Relaxed structures from a DFT study of interstitial Cl in GeO2 (P42/mnm)

They can include metastable forms and reference structures, such as a clean host or a free molecule. Learned potentials proposed many of the starting structures, and made any amorphous part.

A periodic cell (ClGe78O156, charge -1), relaxed in r2SCAN:
235
Lattice="0 13.235 2.8701 -13.235 0 2.8701 8.8233 4.4117 11.4803" pbc="T T T"
O -0.895 0.845 1.45
O -5.264 0.856 1.433
Ge -2.204 2.21 1.433
O -0.857 5.261 1.431
O -7.448 1.357 2.867
O -3.06 1.351 2.871
O 1.362 1.372 2.905
O -5.756 3.063 2.88
O -1.348 3.067 2.868
Ge -8.812 4.402 2.872
Ge -4.409 4.403 2.871
Ge 0.009 4.407 2.873
O -3.064 5.753 2.868
O 1.349 5.759 2.882
O -1.353 7.466 2.868
Ge -4.406 8.809 2.871
Ge -0.014 8.802 2.872
O -3.071 10.157 2.874
Ge -6.616 2.206 4.345
Ge -2.199 2.208 4.304
O 0.803 3.535 4.339
O -12.365 3.56 4.315
O -7.915 3.602 4.324
O -3.54 3.558 4.307
O -9.666 5.269 4.301
O -5.253 5.276 4.303
O -0.865 5.277 4.304
Ge -11.027 6.603 4.303
Ge -6.602 6.607 4.303
Ge -2.207 6.612 4.304
Ge 2.214 6.613 4.313
O -7.937 7.943 4.305
O 0.853 7.95 4.311
O -3.551 7.956 4.308
O -9.709 9.56 4.254
O -5.268 9.668 4.307
O -0.869 9.667 4.312
Ge -6.599 11.003 4.299
Ge -2.204 11.022 4.31
O 0.681 12.232 4.309
O -3.558 12.369 4.306
Ge 2.198 2.226 4.35
Ge -10.882 2.309 4.428
O -9.207 1.536 4.821
Ge -4.397 4.418 5.744
Ge -0.015 4.417 5.743
O 1.349 5.749 5.743
O -7.452 5.757 5.748
O -3.059 5.76 5.745
O -10.165 7.455 5.739
O -5.744 7.47 5.743
O -1.351 7.476 5.741
Ge -8.823 8.808 5.73
Ge -4.411 8.817 5.743
Ge 0.001 8.817 5.743
O -11.921 10.124 5.731
O 1.364 10.147 5.747
O -7.485 10.171 5.737
O -3.073 10.161 5.741
O -9.966 11.497 5.659
O -5.77 11.893 5.74
Ge -8.691 13.215 5.663
Ge -4.399 13.238 5.742
Ge -0.002 13.231 5.735
O -5.728 3.097 5.755
O -1.357 3.066 5.75
O 3.053 3.086 5.775
Ge -8.809 4.436 5.765
O 3.061 7.472 5.758
O -1.382 11.892 5.758
O -10.33 3.335 5.881
Cl -10.67 13.518 6.424
Ge -6.554 2.216 7.206
O -7.964 3.525 7.18
O 5.277 3.544 7.183
O -3.542 3.552 7.185
O 0.852 3.553 7.178
O -9.62 5.334 7.213
O -5.253 5.277 7.184
O -0.861 5.277 7.175
O 3.555 5.263 7.18
Ge -6.605 6.617 7.18
Ge -2.205 6.627 7.176
Ge 2.207 6.608 7.176
O -7.947 7.956 7.174
O -3.553 7.967 7.177
O 0.852 7.952 7.178
O -9.696 9.602 7.197
O -5.276 9.687 7.174
O -0.856 9.682 7.172
O 3.564 9.684 7.172
Ge -11.016 10.96 7.159
Ge -6.627 11.039 7.175
Ge -2.214 11.026 7.176
Ge 2.226 11.042 7.162
O -7.976 12.424 7.18
O -3.562 12.368 7.182
O 0.861 12.375 7.172
O -5.236 14.11 7.163
O -0.853 14.094 7.175
O -5.742 3.072 8.635
O -1.336 3.057 8.607
O 3.062 3.061 8.622
Ge -8.809 4.409 8.619
Ge -4.396 4.417 8.615
Ge 0.002 4.411 8.598
Ge 4.414 4.409 8.61
O -7.453 5.749 8.617
O -3.062 5.767 8.607
O 1.354 5.754 8.609
O 5.724 5.783 8.591
O -5.752 7.478 8.614
O -1.35 7.486 8.609
O 3.067 7.476 8.607
Ge -8.811 8.802 8.615
Ge -4.415 8.83 8.607
Ge 0.006 8.827 8.607
Ge 4.413 8.826 8.606
O -7.488 10.186 8.602
O -3.061 10.167 8.608
O 1.354 10.168 8.596
O -10.169 11.908 8.589
O -5.768 11.902 8.612
O -1.341 11.883 8.605
O 3.064 11.887 8.617
Ge -4.412 13.244 8.615
Ge 0.003 13.232 8.607
Ge 4.413 13.24 8.637
O -3.051 14.577 8.607
O 1.342 14.583 8.638
Ge -8.783 13.34 8.655
O -7.196 14.455 8.698
O -3.539 3.545 10.042
O 0.863 3.549 10.033
O -5.271 5.255 10.044
O -0.861 5.273 10.014
O 3.559 5.266 10.044
Ge -6.605 6.611 10.046
Ge -2.213 6.628 10.041
Ge 2.217 6.617 10.041
Ge 6.606 6.607 10.032
O -7.949 7.969 10.045
O -3.56 7.979 10.037
O 0.859 7.958 10.04
O 5.272 7.968 10.037
O -5.284 9.694 10.034
O -0.851 9.682 10.041
O 3.555 9.68 10.041
Ge -6.631 11.045 10.042
Ge -2.196 11.031 10.04
Ge 2.203 11.019 10.039
O -3.539 12.367 10.038
O 0.859 12.368 10.043
O -0.857 14.085 10.043
Ge -2.204 15.433 10.048
O -7.987 12.374 10.06
O 5.271 12.37 10.055
O -9.678 14.122 10.131
O -5.183 14.118 10.086
O 3.555 14.094 10.069
Ge 2.204 15.441 10.064
Ge -0.003 4.42 11.437
Ge 8.752 4.441 11.442
O -3.09 5.76 11.445
Ge -4.412 4.388 11.475
Ge 4.416 4.406 11.478
O 1.377 5.758 11.463
O 5.748 5.763 11.481
O -5.748 7.469 11.48
O -1.367 7.478 11.475
O 3.078 7.483 11.474
O 7.454 7.485 11.463
Ge -0.006 8.805 11.476
Ge 4.421 8.824 11.475
Ge -4.424 8.851 11.467
O -7.479 10.176 11.476
O -3.069 10.191 11.461
O 1.349 10.156 11.475
O 5.756 10.169 11.476
O -5.758 11.891 11.475
O -1.338 11.878 11.481
O 3.065 11.876 11.476
Ge -4.382 13.217 11.489
Ge 0 13.225 11.476
Ge 4.409 13.222 11.491
O -7.446 14.572 11.496
O -3.034 14.567 11.492
O 1.345 14.577 11.487
O 5.753 14.566 11.486
O -5.427 5.157 12.842
O -0.801 5.31 12.815
Ge -2.28 6.612 12.91
Ge 2.227 6.626 12.907
O 0.863 7.953 12.914
O 5.272 7.964 12.914
O -3.513 8.073 12.868
O -5.282 9.69 12.914
O -0.853 9.663 12.91
O 3.559 9.675 12.912
Ge -6.614 11.026 12.911
Ge -2.203 11.003 12.912
Ge 2.214 11.012 12.909
Ge 6.621 11.011 12.912
O -3.544 12.357 12.921
O 0.874 12.361 12.901
O 5.273 12.363 12.917
O -5.259 14.073 12.916
O -0.847 14.073 12.913
O 3.552 14.08 12.921
O 7.954 14.072 12.914
Ge -6.61 15.42 12.925
Ge -2.185 15.432 12.913
Ge 2.207 15.43 12.922
Ge 6.609 15.425 12.914
O 5.269 16.782 12.908
O -3.523 6.031 14.132
O -1.363 7.47 14.342
Ge -4.403 8.798 14.344
O 1.356 10.164 14.343
O -1.333 11.845 14.334
O 3.072 11.878 14.344
Ge 0.016 13.189 14.337
O -3.073 14.565 14.334
O -5.742 16.251 14.342
O -1.335 16.274 14.345
O 3.08 16.282 14.347
O 7.443 16.288 14.34
O -3.068 10.164 14.354
O -5.764 11.88 14.35
Ge -4.416 13.216 14.351
O 1.348 14.568 14.35
O 0.914 16.79 15.728
O -3.556 12.358 15.782
Ge -2.207 15.37 15.766
O -3.543 16.78 15.791

A periodic cell (ClGe78O156, charge +1), relaxed in r2SCAN:
235
Lattice="0 13.235 2.8701 -13.235 0 2.8701 8.8233 4.4117 11.4803" pbc="T T T"
O -0.887 0.85 1.432
O -5.255 0.856 1.431
Ge -2.221 2.223 1.434
O -0.895 5.299 1.435
O -7.402 1.33 2.858
O -3.068 1.357 2.87
O 1.3 1.469 2.949
O -5.749 3.076 2.872
O -1.356 3.079 2.874
Ge -4.408 4.422 2.871
Ge -0.075 4.474 2.914
O -7.462 5.767 2.877
O -3.07 5.769 2.87
O 1.336 5.762 2.875
O -1.357 7.482 2.872
Ge -0.01 8.819 2.87
O -3.087 10.142 2.871
Cl -10.978 0.811 3.579
Ge -6.588 2.206 4.315
Ge -2.211 2.208 4.311
O -7.969 3.542 4.308
O -12.487 3.636 4.311
O -3.549 3.563 4.306
O 0.858 3.593 4.314
O -9.695 5.245 4.325
O -5.263 5.281 4.307
O -0.885 5.296 4.339
Ge -11.037 6.631 4.31
Ge -6.592 6.635 4.304
Ge -2.223 6.633 4.309
Ge 2.211 6.622 4.311
O -7.957 7.955 4.305
O -3.559 7.957 4.301
O 0.858 7.968 4.304
O -9.673 9.671 4.304
O -5.26 9.659 4.31
O -0.865 9.678 4.308
Ge -6.581 10.993 4.303
Ge -2.237 10.994 4.326
O 0.705 12.256 4.289
O -3.551 12.367 4.304
O -9.343 0.836 4.367
Ge 2.191 2.171 4.374
Ge -11.036 2.682 4.458
O -5.748 3.077 5.742
O -1.343 3.066 5.743
Ge -4.402 4.419 5.744
O -7.443 5.782 5.74
O -3.068 5.766 5.744
O 1.347 5.768 5.742
O -10.167 7.473 5.741
O -5.746 7.478 5.746
O -1.353 7.483 5.74
O 3.065 7.483 5.745
Ge -8.809 8.819 5.741
Ge -4.396 8.801 5.744
Ge -0.003 8.818 5.743
O -7.448 10.144 5.735
O -11.875 10.155 5.73
O 1.355 10.157 5.745
O -5.73 11.864 5.735
O -1.373 11.888 5.746
Ge -8.625 13.155 5.725
Ge -4.401 13.23 5.741
Ge -0.01 13.249 5.74
O 3.067 3.057 5.757
Ge 0.007 4.412 5.754
Ge -8.74 4.468 5.765
O -3.072 10.15 5.754
O -10.087 11.832 5.75
O -10.092 3.117 5.86
Ge -6.591 2.204 7.182
Ge -2.203 2.207 7.179
O -7.93 3.569 7.189
O -3.548 3.555 7.177
O 0.864 3.555 7.185
O 5.272 3.551 7.178
O -9.653 5.297 7.186
O -5.266 5.272 7.18
O -0.853 5.27 7.179
O 3.543 5.262 7.172
Ge -6.596 6.628 7.193
Ge -2.195 6.612 7.172
Ge 2.207 6.621 7.176
O -7.954 7.959 7.177
O -3.541 7.951 7.178
O 0.857 7.963 7.176
O -9.67 9.669 7.179
O -5.243 9.655 7.18
O -0.856 9.683 7.175
O 3.561 9.696 7.169
Ge -11.037 10.987 7.172
Ge -6.559 10.976 7.182
Ge -2.202 11.03 7.181
Ge 2.207 11.036 7.168
O -7.866 12.289 7.194
O -3.547 12.373 7.179
O 0.863 12.392 7.164
O -5.254 14.089 7.177
O -0.879 14.085 7.181
O -5.745 3.057 8.614
O -1.341 3.065 8.615
O 3.061 3.065 8.621
Ge -8.815 4.415 8.618
Ge -4.407 4.409 8.611
Ge 0.006 4.411 8.613
Ge 4.407 4.414 8.608
O -7.468 5.766 8.616
O -3.06 5.753 8.603
O 1.351 5.76 8.611
O 5.717 5.785 8.596
O -5.744 7.477 8.622
O -1.342 7.476 8.605
O 3.067 7.481 8.607
Ge -8.811 8.818 8.614
Ge -4.382 8.808 8.614
Ge 0.004 8.826 8.609
Ge 4.41 8.832 8.605
O -7.446 10.144 8.62
O -3.055 10.167 8.614
O 1.347 10.177 8.6
O -10.184 11.909 8.583
O -5.724 11.862 8.625
O -1.342 11.882 8.613
O 3.059 11.895 8.605
Ge -4.4 13.229 8.616
Ge -0.013 13.228 8.614
Ge 4.404 13.245 8.625
O -7.411 14.554 8.634
O -3.064 14.587 8.614
Ge -8.718 13.147 8.667
O 1.333 14.575 8.652
O -3.548 3.55 10.047
O -5.275 5.259 10.044
O -0.854 5.276 10.039
O 3.554 5.269 10.047
Ge -2.203 6.609 10.023
Ge 2.213 6.62 10.04
Ge 6.587 6.622 10.035
O -7.961 7.968 10.049
O -3.539 7.959 10.046
O 0.867 7.97 10.044
O 5.264 7.974 10.044
O -5.252 9.668 10.043
O -0.849 9.687 10.045
O 3.551 9.691 10.038
Ge 2.201 11.031 10.035
O -3.535 12.378 10.05
O 0.854 12.372 10.047
O 5.255 12.378 10.046
O -9.663 14.073 10.046
O -0.863 14.091 10.049
O 0.86 3.554 10.052
Ge -6.617 6.617 10.051
Ge -6.584 11.001 10.053
Ge -2.198 11.029 10.05
O -7.941 12.335 10.09
O -5.248 14.093 10.053
O 3.541 14.095 10.052
Ge 2.203 15.445 10.071
Ge -4.423 4.393 11.472
Ge 0.003 4.428 11.472
Ge 4.412 4.403 11.477
O -3.065 5.76 11.457
O 1.365 5.764 11.477
O 5.751 5.763 11.483
O -5.75 7.467 11.485
O -1.338 7.489 11.458
O 3.072 7.488 11.475
O 7.469 7.485 11.467
Ge -4.407 8.826 11.469
Ge 0.017 8.834 11.476
Ge 4.41 8.839 11.475
O -7.467 10.164 11.482
O -3.06 10.175 11.48
O 1.358 10.168 11.477
O 5.751 10.183 11.474
O -5.746 11.884 11.481
O -1.345 11.89 11.485
O 3.057 11.888 11.475
Ge -4.398 13.232 11.483
Ge -0.003 13.234 11.482
Ge 4.389 13.23 11.479
O -7.473 14.58 11.48
O -3.056 14.584 11.487
O 1.341 14.582 11.493
O 5.739 14.561 11.462
Ge -2.21 6.667 12.849
O -5.423 5.174 12.852
O -0.804 5.289 12.917
Ge 2.234 6.628 12.906
O -3.552 8.016 12.905
O 0.854 7.957 12.922
O 5.27 7.98 12.912
O -5.291 9.706 12.887
O -0.837 9.704 12.909
O 3.553 9.691 12.915
Ge -2.203 11.032 12.917
Ge 2.208 11.032 12.908
Ge -6.634 11.052 12.909
Ge 6.597 11.051 12.911
O -3.544 12.377 12.922
O 0.859 12.37 12.915
O 5.257 12.376 12.91
O -5.268 14.085 12.912
O -0.853 14.092 12.924
O 3.545 14.088 12.913
O 7.954 14.085 12.916
Ge -6.616 15.433 12.908
Ge -2.199 15.44 12.92
Ge 2.202 15.439 12.923
Ge 6.571 15.397 12.89
O 5.263 16.779 12.905
O -3.463 5.832 14.077
O -1.41 7.584 14.338
Ge -4.478 8.887 14.315
Ge 0.031 8.858 14.344
O -5.766 11.896 14.346
O 3.067 11.89 14.343
Ge -4.413 13.239 14.349
Ge 4.404 13.228 14.345
O 7.388 16.236 14.339
O -5.76 16.256 14.343
O 3.084 16.278 14.349
Ge 8.616 17.554 14.307
O -3.073 10.174 14.355
O -1.341 11.877 14.358
Ge 0.007 13.228 14.351
O -3.057 14.58 14.355
O 1.361 14.564 14.353
O -1.347 16.31 14.361
O 0.907 16.761 15.744
O -3.56 12.378 15.786
Ge -2.195 15.435 15.786
O -3.579 16.769 15.802

A periodic cell (ClGe78O156, charge +3), relaxed in r2SCAN:
235
Lattice="0 13.235 2.8701 -13.235 0 2.8701 8.8233 4.4117 11.4803" pbc="T T T"
O -0.884 0.857 1.443
Ge -2.191 2.255 1.421
O -0.889 5.299 1.444
O -5.324 0.843 1.468
O -3.05 1.416 2.867
O 1.281 1.416 2.883
O -7.466 1.513 2.868
O -10.158 3.013 2.869
O -5.716 3.117 2.871
O -1.337 3.092 2.866
Ge -4.377 4.465 2.872
Ge -0.017 4.453 2.884
O -7.479 5.777 2.874
O -3.057 5.791 2.874
O 1.329 5.785 2.871
O -5.754 7.492 2.875
O -1.341 7.487 2.874
Ge -0.011 8.816 2.871
O -3.061 10.176 2.878
O -1.339 11.886 2.879
Ge -6.579 10.838 4.211
Ge -2.181 2.247 4.316
Ge 2.197 2.226 4.314
Ge -11.137 2.322 4.337
O -12.408 3.64 4.298
O -7.96 3.586 4.306
O -3.539 3.583 4.307
O 0.858 3.582 4.302
O -9.705 5.267 4.301
O -5.263 5.287 4.313
O -0.866 5.282 4.316
Ge -11.05 6.626 4.301
Ge -6.612 6.626 4.307
Ge -2.184 6.621 4.311
Ge 2.199 6.618 4.307
O -7.96 7.988 4.301
O -3.527 7.959 4.296
O 0.872 7.986 4.307
O -9.686 9.693 4.305
O -5.216 9.658 4.323
O -0.842 9.689 4.31
Ge -2.191 11.017 4.309
O -3.57 12.377 4.318
O 0.909 12.418 4.288
Ge -6.559 2.347 4.351
O -9.777 0.886 4.523
O -7.461 1.369 5.714
O -10.188 3.097 5.743
O -1.339 3.075 5.747
O 3.069 3.074 5.737
Ge -8.829 4.44 5.749
Ge 0.014 4.419 5.739
O -7.482 5.783 5.739
O -3.055 5.785 5.745
O 1.343 5.773 5.741
O -10.176 7.474 5.736
O -5.753 7.49 5.742
O -1.343 7.481 5.745
O 3.055 7.479 5.737
Ge -8.846 8.796 5.739
Ge -4.351 8.765 5.744
O -11.884 10.185 5.742
O -7.456 10.163 5.738
O -3.061 10.169 5.74
O -10.081 11.783 5.737
O -1.345 11.895 5.734
O -5.868 11.962 5.738
Ge -7.378 13.017 5.739
Ge -4.283 13.32 5.738
Ge -0.003 13.255 5.745
Cl -9.823 13.446 5.73
O -5.722 3.093 5.777
Ge -4.378 4.451 5.751
Ge -0.01 8.804 5.753
O 1.321 10.171 5.781
O -5.327 14.079 7.137
Ge -6.623 2.213 7.192
Ge -2.214 2.208 7.166
O -7.963 3.564 7.168
O -3.537 3.575 7.178
O 0.869 3.561 7.168
O 5.283 3.568 7.177
O -9.683 5.285 7.178
O -5.26 5.288 7.179
O -0.853 5.272 7.166
O 3.555 5.276 7.177
Ge -6.61 6.621 7.18
Ge -2.181 6.609 7.189
Ge 2.207 6.617 7.179
O -7.959 7.988 7.176
O -3.526 7.955 7.189
O 0.863 7.966 7.184
O -9.685 9.694 7.171
O -5.22 9.657 7.158
O -0.86 9.676 7.18
O 3.543 9.681 7.178
Ge -11.091 10.965 7.239
Ge -2.187 11.02 7.175
Ge 2.213 11.042 7.201
O -3.573 12.378 7.154
O 0.867 12.396 7.165
O -0.881 14.096 7.174
Ge -6.58 10.84 7.266
O -7.895 12.305 7.266
O -5.748 3.064 8.612
O -1.334 3.063 8.599
O 3.08 3.065 8.6
Ge -8.818 4.421 8.613
Ge -4.41 4.419 8.614
Ge 0.003 4.412 8.583
Ge 4.418 4.42 8.61
O -7.479 5.776 8.607
O -3.062 5.767 8.615
O 1.346 5.756 8.611
O 5.75 5.772 8.616
O -5.759 7.495 8.61
O -1.336 7.477 8.619
O 3.065 7.475 8.615
Ge -8.848 8.795 8.626
Ge -4.377 8.803 8.627
Ge 0.009 8.829 8.617
Ge 4.406 8.831 8.614
O -3.073 10.185 8.602
O 1.346 10.183 8.618
O -5.741 11.844 8.607
O -10.149 11.868 8.606
O -1.353 11.896 8.598
O 3.07 11.901 8.618
Ge -4.418 13.236 8.608
Ge -0.005 13.246 8.606
Ge 4.405 13.255 8.636
O -3.092 14.606 8.585
O 1.339 14.597 8.606
O -7.489 10.13 8.66
Ge -8.801 13.237 8.685
O 0.885 3.547 10.021
O -5.285 5.268 10.042
O -0.854 5.266 10.022
Ge -6.619 6.625 10.047
Ge -2.206 6.623 10.041
Ge 2.2 6.619 10.033
Ge 6.599 6.63 10.042
O 5.277 7.989 10.048
O -5.278 9.685 10.03
O -0.863 9.692 10.04
O 3.556 9.701 10.045
Ge -2.209 11.042 10.039
O -3.552 12.396 10.035
O 0.854 12.387 10.038
O -5.29 14.087 10.028
O -0.873 14.095 10.037
Ge 2.207 15.449 10.035
O -3.538 3.572 10.055
O 3.538 5.258 10.059
O -7.976 7.96 10.055
O -3.545 7.981 10.058
O 0.859 7.968 10.059
Ge -6.606 11.034 10.075
Ge 2.202 11.043 10.053
O -7.948 12.386 10.068
O 5.269 12.396 10.053
O -9.684 14.104 10.068
O 3.549 14.105 10.056
Ge 0.031 4.401 11.402
O 3.103 7.501 11.445
Ge -4.421 4.426 11.477
Ge 4.406 4.409 11.477
Ge 8.785 4.432 11.482
O -3.126 5.816 11.471
O 1.366 5.772 11.509
O 5.738 5.781 11.5
O -5.76 7.484 11.483
O -1.356 7.493 11.482
O 7.478 7.496 11.469
Ge -4.442 8.859 11.467
Ge -0.008 8.852 11.474
Ge 4.435 8.871 11.473
O -7.485 10.187 11.484
O -3.082 10.19 11.469
O 1.347 10.18 11.485
O 5.759 10.202 11.483
O -5.756 11.902 11.484
O -1.352 11.89 11.476
O 3.065 11.901 11.485
Ge -0.007 13.238 11.47
Ge 4.41 13.249 11.481
Ge -4.412 13.25 11.474
O -7.482 14.595 11.485
O -3.078 14.602 11.47
O 1.348 14.585 11.469
O 5.761 14.594 11.486
O -0.954 5.283 12.7
O -5.297 5.262 12.916
Ge -2.322 6.736 12.885
Ge 2.267 6.759 12.871
O 0.864 7.995 12.917
O 5.279 7.997 12.912
O -3.586 8.052 12.917
O -5.305 9.713 12.904
O -0.884 9.678 12.919
O 3.556 9.7 12.916
Ge -2.227 11.043 12.903
Ge 2.205 11.046 12.915
Ge -6.634 11.058 12.914
Ge 6.617 11.055 12.916
O -3.558 12.393 12.909
O 0.845 12.37 12.906
O 5.281 12.385 12.909
O -5.282 14.098 12.908
O -0.871 14.091 12.908
O 3.565 14.089 12.921
O 7.973 14.107 12.92
Ge 2.23 15.431 12.877
Ge 6.618 15.447 12.916
Ge -6.613 15.454 12.921
Ge -2.199 15.454 12.89
O 5.28 16.801 12.924
Ge -4.464 8.895 14.346
Ge -0.009 8.854 14.349
O -3.091 10.2 14.346
O -1.357 11.883 14.349
Ge -4.438 13.232 14.339
Ge -0.029 13.207 14.331
Ge 4.444 13.218 14.335
O 1.343 14.532 14.295
O -3.092 14.583 14.31
O 3.091 16.247 14.347
O -3.186 5.889 14.352
O -5.763 11.9 14.351
O -5.738 16.296 14.362
O -1.32 16.273 14.355
Ge -2.271 15.377 15.722
O 0.935 16.713 15.689
O -3.545 12.406 15.782
O -3.5 16.83 15.807

A periodic cell (ClGe78O156, charge +2, atomic moments summing to 0.9 μB), relaxed in r2SCAN:
235
Lattice="0 13.235 2.8701 -13.235 0 2.8701 8.8233 4.4117 11.4803" pbc="T T T"
O -5.291 0.863 1.445
O -0.886 0.856 1.442
Ge -2.195 2.241 1.424
O -0.891 5.301 1.443
Cl -9.752 0.516 2.87
O -3.051 1.397 2.87
O 1.267 1.421 2.894
O -7.362 1.477 2.87
O -5.714 3.129 2.871
O -1.346 3.087 2.871
Ge -4.377 4.459 2.872
Ge -0.029 4.451 2.888
O -7.47 5.761 2.87
O -3.058 5.785 2.873
O 1.329 5.77 2.874
O -5.755 7.486 2.872
O -1.351 7.482 2.873
Ge -0.018 8.812 2.871
O -3.073 10.176 2.875
O -1.35 11.886 2.879
Ge -6.586 10.856 4.217
Ge -2.189 2.235 4.318
Ge 2.188 2.227 4.32
Ge -11.15 2.331 4.348
O -12.425 3.639 4.306
O -7.972 3.559 4.304
O -3.542 3.575 4.313
O 0.845 3.578 4.308
O -9.694 5.271 4.304
O -5.26 5.285 4.315
O -0.872 5.283 4.32
Ge -11.054 6.618 4.302
Ge -6.611 6.618 4.307
Ge -2.191 6.625 4.312
Ge 2.191 6.613 4.31
O -7.956 7.963 4.304
O -3.538 7.958 4.295
O 0.851 7.96 4.312
O -9.693 9.634 4.288
O -5.225 9.662 4.325
O -0.872 9.672 4.314
Ge -2.2 11.017 4.308
O -3.588 12.365 4.325
O 0.9 12.423 4.293
Ge -6.545 2.33 4.352
O -9.798 0.898 4.574
O -7.462 1.357 5.72
O 3.059 3.074 5.744
Ge -8.831 4.432 5.749
Ge 0.003 4.415 5.742
O -7.471 5.76 5.739
O -3.059 5.78 5.745
O 1.339 5.759 5.746
O -10.181 7.458 5.738
O -5.75 7.48 5.743
O -1.35 7.482 5.749
O 3.055 7.458 5.745
Ge -8.85 8.79 5.739
Ge -4.361 8.768 5.743
Ge -0.006 8.815 5.745
O -11.944 10.147 5.742
O -7.469 10.164 5.739
O -3.069 10.165 5.742
O -10.102 11.629 5.741
O -1.353 11.891 5.735
O -5.949 12.01 5.739
Ge -7.587 12.981 5.74
Ge -0.006 13.245 5.741
Ge -4.325 13.317 5.739
O -10.21 3.116 5.757
O -5.733 3.098 5.784
O -1.345 3.069 5.75
Ge -4.382 4.446 5.753
O 1.327 10.174 5.75
Ge -6.63 2.203 7.192
O -7.974 3.552 7.172
O -3.542 3.566 7.182
O 0.859 3.553 7.169
O 5.275 3.559 7.176
O -9.682 5.283 7.182
O -5.261 5.283 7.183
O -0.862 5.269 7.167
O 3.55 5.269 7.18
Ge -6.613 6.613 7.179
Ge -2.19 6.612 7.184
Ge 2.2 6.611 7.18
O -7.955 7.965 7.173
O -3.537 7.955 7.188
O 0.857 7.964 7.18
O -9.692 9.635 7.19
O -5.228 9.663 7.155
O -0.861 9.681 7.177
O 3.54 9.668 7.178
Ge -11.057 10.98 7.186
Ge -2.198 11.021 7.172
Ge 2.206 11.029 7.181
O -3.592 12.366 7.152
O 0.862 12.391 7.167
O -5.292 14.1 7.164
O -0.883 14.091 7.176
Ge -6.587 10.858 7.261
O -7.92 12.285 7.313
O -5.757 3.061 8.612
O -1.343 3.055 8.607
O 3.071 3.061 8.601
Ge -8.824 4.417 8.614
Ge -4.412 4.412 8.617
Ge -0.007 4.405 8.582
Ge 4.414 4.414 8.61
O -7.476 5.763 8.609
O -3.068 5.766 8.611
O 1.339 5.751 8.608
O 5.751 5.763 8.614
O -5.76 7.488 8.611
O -1.346 7.481 8.612
O 3.057 7.469 8.616
Ge -8.846 8.78 8.623
Ge -4.389 8.805 8.623
Ge 0.004 8.827 8.611
Ge 4.402 8.822 8.612
O -3.076 10.18 8.602
O 1.345 10.175 8.611
O -5.744 11.847 8.613
O -10.152 11.856 8.615
O -1.363 11.897 8.598
O 3.062 11.893 8.612
Ge -4.417 13.233 8.612
Ge -0.009 13.239 8.605
Ge 4.396 13.247 8.64
O -3.081 14.592 8.598
O 1.333 14.592 8.611
O -7.481 10.117 8.661
Ge -8.823 13.224 8.699
O 0.876 3.545 10.014
O -5.287 5.261 10.043
O -0.864 5.27 10.007
Ge -6.619 6.615 10.047
Ge -2.214 6.626 10.034
Ge 2.193 6.609 10.034
Ge 6.603 6.622 10.042
O 5.275 7.979 10.044
O -5.279 9.688 10.031
O -0.859 9.696 10.035
O 3.555 9.697 10.041
Ge -2.211 11.036 10.038
Ge 2.201 11.036 10.045
O -3.557 12.386 10.04
O 0.849 12.376 10.037
O -5.287 14.087 10.036
O -0.872 14.09 10.04
Ge -2.213 15.438 10.045
Ge 2.199 15.444 10.04
O -3.541 3.567 10.055
O 3.54 5.257 10.053
O -7.977 7.947 10.056
O -3.554 7.982 10.05
O 0.849 7.96 10.052
Ge -6.614 11.03 10.073
O -7.954 12.382 10.079
O 5.262 12.389 10.053
O -9.693 14.106 10.083
O 3.542 14.101 10.057
Ge 0.003 4.392 11.393
O 3.09 7.507 11.439
Ge -4.42 4.416 11.482
Ge 4.409 4.406 11.477
Ge 8.797 4.425 11.483
O -3.142 5.826 11.459
O 1.364 5.763 11.503
O 5.747 5.77 11.493
O -5.763 7.481 11.479
O -1.381 7.521 11.464
O 7.473 7.495 11.469
Ge -0.008 8.843 11.471
Ge -4.447 8.856 11.464
Ge 4.434 8.863 11.471
O -7.487 10.179 11.484
O -3.082 10.183 11.468
O 1.351 10.167 11.479
O 5.758 10.195 11.48
O -5.76 11.899 11.483
O -1.357 11.885 11.474
O 3.06 11.896 11.479
Ge -4.415 13.245 11.479
Ge -0.01 13.229 11.471
Ge 4.406 13.245 11.482
O -7.485 14.586 11.49
O -3.077 14.592 11.478
O 1.343 14.577 11.471
O 5.751 14.592 11.482
O -0.971 5.305 12.646
O -5.297 5.262 12.914
Ge -2.326 6.739 12.872
Ge 2.279 6.741 12.871
O -3.598 8.049 12.91
O 0.852 7.97 12.918
O 5.278 7.989 12.909
O -5.305 9.714 12.902
O -0.872 9.681 12.912
O 3.561 9.699 12.911
Ge -2.227 11.034 12.903
Ge 2.209 11.036 12.911
Ge -6.635 11.054 12.914
Ge 6.614 11.055 12.912
O -3.559 12.386 12.912
O 0.844 12.354 12.903
O 5.275 12.382 12.908
O -5.279 14.097 12.912
O -0.872 14.075 12.909
O 3.559 14.087 12.919
O 7.947 14.088 12.914
Ge -6.617 15.448 12.922
Ge -2.205 15.438 12.91
Ge 2.22 15.427 12.882
Ge 6.617 15.44 12.916
O 5.274 16.793 12.92
O -1.381 7.488 14.35
Ge -0.009 8.85 14.349
Ge -4.471 8.889 14.346
O -3.088 10.183 14.344
O -5.766 11.9 14.346
O -1.359 11.864 14.344
Ge -4.427 13.237 14.347
Ge -0.025 13.19 14.334
Ge 4.435 13.219 14.336
O 1.349 14.519 14.296
O -3.085 14.586 14.341
O 3.085 16.25 14.344
O -1.326 16.263 14.347
O -3.203 5.907 14.352
O -5.748 16.295 14.359
O 0.905 16.692 15.649
O -3.564 12.376 15.779
Ge -2.235 15.392 15.776
O -3.509 16.834 15.803
